Relaxed structures: KNaAl2Si2

In KNaAl2Si2, every Na atom was replaced by Li, Rb or Cs. Each began in the structure of KNaAl2Si2, and the atoms and the lattice relaxed within its symmetry.

KNaAl2Si2 (P4mm), relaxed in PBEsol (Quantum ESPRESSO):
{"group": "P4mm", "cell": {"a": 4.155, "c": 7.926}, "sites": [["Al", "2c", 0, 0.5, 0.628], ["K", "1a", 0, 0, 0.9971], ["Na", "1b", 0.5, 0.5, 0.3033], ["Si", "1a", 0, 0, 0.435], ["Si", "1b", 0.5, 0.5, 0.8174]]}

KNaAl2Si2 (P4mm), relaxed in LDA (GPAW):
{"group": "P4mm", "cell": {"a": 4.123, "c": 7.724}, "sites": [["Al", "2c", 0, 0.5, 0.6291], ["K", "1a", 0, 0, 0.9976], ["Na", "1b", 0.5, 0.5, 0.297], ["Si", "1a", 0, 0, 0.4329], ["Si", "1b", 0.5, 0.5, 0.823]]}

KNaAl2Si2 (P4mm), relaxed in mBEEF (VASP):
{"group": "P4mm", "cell": {"a": 4.145, "c": 8.143}, "sites": [["Al", "2c", 0, 0.5, 0.6242], ["K", "1a", 0, 0, 0.0003], ["Na", "1b", 0.5, 0.5, 0.3182], ["Si", "1a", 0, 0, 0.4372], ["Si", "1b", 0.5, 0.5, 0.8047]]}

KLiAl2Si2 (P4mm), relaxed in PBEsol (Quantum ESPRESSO):
{"group": "P4mm", "cell": {"a": 4.051, "c": 8.209}, "sites": [["Al", "2c", 0, 0.5, 0.6151], ["K", "1a", 0, 0, 0.0019], ["Li", "1b", 0.5, 0.5, 0.3586], ["Si", "1a", 0, 0, 0.4185], ["Si", "1b", 0.5, 0.5, 0.7996]]}

KLiAl2Si2 (P4mm), relaxed in LDA (GPAW):
{"group": "P4mm", "cell": {"a": 4.021, "c": 8.035}, "sites": [["Al", "2c", 0, 0.5, 0.6162], ["K", "1a", 0, 0, 0.0014], ["Li", "1b", 0.5, 0.5, 0.3538], ["Si", "1a", 0, 0, 0.4171], ["Si", "1b", 0.5, 0.5, 0.8041]]}

KLiAl2Si2 (P4mm), relaxed in mBEEF (VASP):
{"group": "P4mm", "cell": {"a": 4.038, "c": 8.423}, "sites": [["Al", "2c", 0, 0.5, 0.6123], ["K", "1a", 0, 0, 0.004], ["Li", "1b", 0.5, 0.5, 0.3701], ["Si", "1a", 0, 0, 0.4215], ["Si", "1b", 0.5, 0.5, 0.7886]]}

KRbAl2Si2 (P4mm), relaxed in PBEsol (Quantum ESPRESSO):
{"group": "P4mm", "cell": {"a": 4.24, "c": 8.497}, "sites": [["Al", "2c", 0, 0.5, 0.6384], ["K", "1a", 0, 0, 0.9703], ["Rb", "1b", 0.5, 0.5, 0.283], ["Si", "1a", 0, 0, 0.4652], ["Si", "1b", 0.5, 0.5, 0.8135]]}

KRbAl2Si2 (P4mm), relaxed in LDA (GPAW):
{"group": "P4mm", "cell": {"a": 4.207, "c": 8.25}, "sites": [["Al", "2c", 0, 0.5, 0.6384], ["K", "1a", 0, 0, 0.9757], ["Rb", "1b", 0.5, 0.5, 0.2778], ["Si", "1a", 0, 0, 0.4607], ["Si", "1b", 0.5, 0.5, 0.8178]]}

KRbAl2Si2 (P4mm), relaxed in mBEEF (VASP):
{"group": "P4mm", "cell": {"a": 4.251, "c": 8.803}, "sites": [["Al", "2c", 0, 0.5, 0.639], ["K", "1a", 0, 0, 0.9663], ["Rb", "1b", 0.5, 0.5, 0.2841], ["Si", "1a", 0, 0, 0.475], ["Si", "1b", 0.5, 0.5, 0.8053]]}

KCsAl2Si2 (P4mm), relaxed in PBEsol (Quantum ESPRESSO):
{"group": "P4mm", "cell": {"a": 4.239, "c": 9.029}, "sites": [["Al", "2c", 0, 0.5, 0.6422], ["Cs", "1b", 0.5, 0.5, 0.2846], ["K", "1a", 0, 0, 0.9523], ["Si", "1a", 0, 0, 0.48], ["Si", "1b", 0.5, 0.5, 0.8074]]}

KCsAl2Si2 (P4mm), relaxed in LDA (GPAW):
{"group": "P4mm", "cell": {"a": 4.207, "c": 8.712}, "sites": [["Al", "2c", 0, 0.5, 0.6426], ["Cs", "1b", 0.5, 0.5, 0.2755], ["K", "1a", 0, 0, 0.9597], ["Si", "1a", 0, 0, 0.4754], ["Si", "1b", 0.5, 0.5, 0.8131]]}

KCsAl2Si2 (P4mm), relaxed in mBEEF (VASP):
{"group": "P4mm", "cell": {"a": 4.248, "c": 9.724}, "sites": [["Al", "2c", 0, 0.5, 0.6434], ["Cs", "1b", 0.5, 0.5, 0.294], ["K", "1a", 0, 0, 0.9374], ["Si", "1a", 0, 0, 0.4962], ["Si", "1b", 0.5, 0.5, 0.7944]]}
